Relaxed structures: ScNbO4

In ScNbO4, every Sc atom was replaced by Al, Ga or Y. Each began in the structure of ScNbO4, and the atoms and the lattice relaxed within its symmetry.

YNbO4 (P-4m2), held on the lattice of ScNbO4, relaxed in PBEsol (ABINIT):
{"group": "P-4m2", "cell": {"a": 3.478, "c": 5.15}, "sites": [["Nb", "1a", 0, 0, 0], ["O", "2g", 0, 0.5, 0.1959], ["O", "2g", 0, 0.5, 0.7439], ["Y", "1c", 0.5, 0.5, 0.5]]}
